Relaxed structures: Mg2CdZnO4

The amount of N in Mg2CdZnO4 was varied, by putting it in place of one O atom (next to 1 Cd, 3 Mg and 2 Zn) in cells of 32, 16 and 8 atoms. In each cell the atoms and the lattice relaxed.

Mg2CdZnO4 (C2/m), relaxed in PBEsol (VASP):
{"group": "C2/m", "cell": {"a": 10.243, "b": 3.076, "c": 5.367, "beta": 99.88}, "sites": [["Cd", "2a", 0, 0, 0], ["Mg", "4i", 0.2497, 0.5, 0.2534], ["O", "4i", 0.1299, 0, 0.3909], ["O", "4i", 0.1398, 0.5, 0.8658], ["Zn", "2d", 0, 0.5, 0.5]]}

N substituting for O (next to 1 Cd, 3 Mg and 2 Zn) in Mg2CdZnO4 (C2/m), 6.25% N, spin-polarized, relaxed in PBEsol (VASP):
32
Lattice="-5.1383 -4.6212 -0.0277 -4.2317 1.5394 -5.3073 0.9054 -6.1612 -5.2805" pbc="T T T"
O -4.92 -6.168 -9.946
Mg -6.128 -7.69 -9.255
O -7.473 -6.111 -8.546
N -2.472 -4.623 -8.536
Zn -3.756 -6.126 -7.951
Zn -3.756 -3.112 -7.954
O -5.179 -7.67 -7.392
O -5.279 -4.617 -7.35
Mg -6.563 -6.151 -6.66
Mg -6.567 -3.089 -6.657
Mg -1.395 -4.614 -6.603
O -2.676 -6.157 -6.018
O -7.825 -4.616 -6.004
O -2.656 -3.074 -6.003
Cd -4.226 -7.701 -5.301
Cd -4.229 -4.615 -5.319
Cd -4.234 -1.542 -5.294
Cd -4.238 1.533 -5.307
O -5.782 -6.159 -4.6
O -0.674 -4.618 -4.629
O -5.79 -3.083 -4.595
Mg -7.031 -4.634 -3.969
Mg -1.888 -3.087 -3.95
Mg -1.897 -6.157 -3.949
O -3.259 -4.62 -3.237
O -3.221 -1.597 -3.233
Zn -4.674 -6.174 -2.683
Zn -4.669 -3.075 -2.684
O -6.104 -4.623 -2.071
O -0.947 -3.115 -2.079
Mg -2.337 -1.549 -1.351
O -3.589 -3.096 -0.721

N substituting for O (next to 1 Cd, 3 Mg and 2 Zn) in Mg2CdZnO4 (C2/m), 12.5% N, spin-polarized, relaxed in PBEsol (VASP):
16
Lattice="-5.1479 1.5427 -0.0253 -0.0018 6.1649 0.0089 0.9084 -3.0904 -5.2922" pbc="T T T"
Cd -4.24 1.534 -5.307
Cd -4.233 4.62 -5.297
O -0.684 -1.544 -4.621
O -0.67 1.526 -4.617
Mg -1.892 3.067 -3.953
Mg -1.888 0.002 -3.949
O -3.234 1.524 -3.242
N -3.37 4.619 -3.24
Zn -4.656 3.107 -2.678
Zn -4.663 6.132 -2.674
O -0.912 0.003 -2.07
O -1.034 3.09 -2.051
Mg -2.343 1.549 -1.35
Mg -2.314 4.621 -1.317
O -3.604 3.084 -0.721
O -3.582 6.163 -0.716

N substituting for O (next to 1 Cd, 3 Mg and 2 Zn) in Mg2CdZnO4 (C2/m), 25% N, spin-polarized, relaxed in PBEsol (VASP):
8
Lattice="0 -3.035 0 -5.1696 1.5175 -0.094 0.843 0 -5.4009" pbc="T T T"
Cd -4.315 -1.518 -5.422
O -0.789 -1.518 -4.843
Mg -1.908 0 -4.096
N -3.408 -1.518 -3.337
Zn -4.682 0 -2.712
O -0.968 0 -2.163
Mg -2.349 -1.518 -1.398
O -3.635 0 -0.803
